Relaxed structures: BaRuAsO6

In BaRuAsO6, every Ru atom was replaced by Fe or Os. Each began in the structure of BaRuAsO6, and the atoms and the lattice relaxed within its symmetry.

BaRuAsO6 (P312), spin-polarized, not the ground state, relaxed in r2SCAN (our DFT code):
{"group": "P312", "cell": {"a": 5.07, "c": 5.797}, "sites": [["As", "1f", "2/3", "1/3", 0.5], ["Ba", "1c", "1/3", "2/3", 0], ["O", "6l", 0.3492, 0.0569, 0.6815], ["Ru", "1b", 0, 0, 0.5]]}

BaRuAsO6 (P312), spin-polarized, not the ground state, relaxed in PBEsol (our DFT code):
{"group": "P312", "cell": {"a": 5.075, "c": 5.727}, "sites": [["As", "1f", "2/3", "1/3", 0.5], ["Ba", "1c", "1/3", "2/3", 0], ["O", "6l", 0.3463, 0.0565, 0.6848], ["Ru", "1b", 0, 0, 0.5]]}

BaRuAsO6 (P312), spin-polarized, not the ground state, relaxed in GAM (VASP):
{"group": "P312", "cell": {"a": 5.148, "c": 5.811}, "sites": [["As", "1f", "2/3", "1/3", 0.5], ["Ba", "1c", "1/3", "2/3", 0], ["O", "6l", 0.3504, 0.0589, 0.6825], ["Ru", "1b", 0, 0, 0.5]]}

BaRuAsO6 (P312), spin-polarized, not the ground state, relaxed in r2SCAN+rVV10 (our DFT code):
{"group": "P312", "cell": {"a": 5.057, "c": 5.761}, "sites": [["As", "1f", "2/3", "1/3", 0.5], ["Ba", "1c", "1/3", "2/3", 0], ["O", "6l", 0.3492, 0.0565, 0.6827], ["Ru", "1b", 0, 0, 0.5]]}

BaRuAsO6 (P312), spin-polarized, not the ground state, relaxed in HSE06 (our DFT code):
{"group": "P312", "cell": {"a": 5.048, "c": 5.791}, "sites": [["As", "1f", "2/3", "1/3", 0.5], ["Ba", "1c", "1/3", "2/3", 0], ["O", "6l", 0.3483, 0.0567, 0.6799], ["Ru", "1b", 0, 0, 0.5]]}

BaRuAsO6 (P312), spin-polarized, not the ground state, relaxed in BLYP (SIESTA):
{"group": "P312", "cell": {"a": 5.253, "c": 5.87}, "sites": [["As", "1f", "2/3", "1/3", 0.5], ["Ba", "1c", "1/3", "2/3", 0], ["O", "6l", 0.3402, 0.0578, 0.688], ["Ru", "1b", 0, 0, 0.5]]}

BaFeAsO6 (P312), spin-polarized, not the ground state, relaxed in PBEsol (our DFT code):
{"group": "P312", "cell": {"a": 4.91, "c": 5.75}, "sites": [["As", "1f", "2/3", "1/3", 0.5], ["Ba", "1c", "1/3", "2/3", 0], ["Fe", "1b", 0, 0, 0.5], ["O", "6l", 0.3337, 0.0546, 0.6814]]}

BaFeAsO6 (P312), spin-polarized, not the ground state, relaxed in r2SCAN+rVV10 (our DFT code):
{"group": "P312", "cell": {"a": 4.895, "c": 5.779}, "sites": [["As", "1f", "2/3", "1/3", 0.5], ["Ba", "1c", "1/3", "2/3", 0], ["Fe", "1b", 0, 0, 0.5], ["O", "6l", 0.3357, 0.0558, 0.6799]]}

BaFeAsO6 (P312), spin-polarized, not the ground state, relaxed in HSE06 (our DFT code):
{"group": "P312", "cell": {"a": 4.902, "c": 5.791}, "sites": [["As", "1f", "2/3", "1/3", 0.5], ["Ba", "1c", "1/3", "2/3", 0], ["Fe", "1b", 0, 0, 0.5], ["O", "6l", 0.3361, 0.0574, 0.6781]]}

BaOsAsO6 (P312), spin-polarized, not the ground state, relaxed in PBEsol (our DFT code) (doubtful):
{"group": "P312", "cell": {"a": 5.128, "c": 5.686}, "sites": [["As", "1f", "2/3", "1/3", 0.5], ["Ba", "1c", "1/3", "2/3", 0], ["O", "6l", 0.3419, 0.0595, 0.6878], ["Os", "1b", 0, 0, 0.5]]}

BaOsAsO6 (P312), spin-polarized, not the ground state, relaxed in GAM (VASP):
{"group": "P312", "cell": {"a": 5.155, "c": 5.811}, "sites": [["As", "1f", "2/3", "1/3", 0.5], ["Ba", "1c", "1/3", "2/3", 0], ["O", "6l", 0.348, 0.0569, 0.6817], ["Os", "1b", 0, 0, 0.5]]}

BaOsAsO6 (P312), spin-polarized, not the ground state, relaxed in r2SCAN+rVV10 (our DFT code):
{"group": "P312", "cell": {"a": 5.086, "c": 5.756}, "sites": [["As", "1f", "2/3", "1/3", 0.5], ["Ba", "1c", "1/3", "2/3", 0], ["O", "6l", 0.3498, 0.0546, 0.6822], ["Os", "1b", 0, 0, 0.5]]}

BaOsAsO6 (P312), spin-polarized, not the ground state, relaxed in HSE06 (our DFT code):
{"group": "P312", "cell": {"a": 5.081, "c": 5.786}, "sites": [["As", "1f", "2/3", "1/3", 0.5], ["Ba", "1c", "1/3", "2/3", 0], ["O", "6l", 0.3497, 0.0554, 0.6797], ["Os", "1b", 0, 0, 0.5]]}

BaOsAsO6 (P312), spin-polarized, not the ground state, relaxed in BLYP (SIESTA) (doubtful):
{"group": "P312", "cell": {"a": 5.354, "c": 5.823}, "sites": [["As", "1f", "2/3", "1/3", 0.5], ["Ba", "1c", "1/3", "2/3", 0], ["O", "6l", 0.3222, 0.0467, 0.6899], ["Os", "1b", 0, 0, 0.5]]}

BaFeAsO6 (P312), held on the lattice of BaRuAsO6, spin-polarized, relaxed in r2SCAN (our DFT code):
{"group": "P312", "cell": {"a": 5.069, "c": 5.798}, "sites": [["As", "1f", "2/3", "1/3", 0.5], ["Ba", "1c", "1/3", "2/3", 0], ["Fe", "1b", 0, 0, 0.5], ["O", "6l", 0.3368, 0.0622, 0.6785]]}

BaFeAsO6 (P312), held on the lattice of BaRuAsO6, spin-polarized, relaxed in PBEsol (our DFT code):
{"group": "P312", "cell": {"a": 5.075, "c": 5.726}, "sites": [["As", "1f", "2/3", "1/3", 0.5], ["Ba", "1c", "1/3", "2/3", 0], ["Fe", "1b", 0, 0, 0.5], ["O", "6l", 0.3342, 0.0603, 0.6811]]}

BaFeAsO6 (P312), held on the lattice of BaRuAsO6, spin-polarized, relaxed in r2SCAN+rVV10 (our DFT code):
{"group": "P312", "cell": {"a": 5.057, "c": 5.762}, "sites": [["As", "1f", "2/3", "1/3", 0.5], ["Ba", "1c", "1/3", "2/3", 0], ["Fe", "1b", 0, 0, 0.5], ["O", "6l", 0.3366, 0.0619, 0.6796]]}

BaFeAsO6 (P312), held on the lattice of BaRuAsO6, spin-polarized, relaxed in HSE06 (our DFT code):
{"group": "P312", "cell": {"a": 5.049, "c": 5.789}, "sites": [["As", "1f", "2/3", "1/3", 0.5], ["Ba", "1c", "1/3", "2/3", 0], ["Fe", "1b", 0, 0, 0.5], ["O", "6l", 0.3379, 0.0634, 0.6776]]}
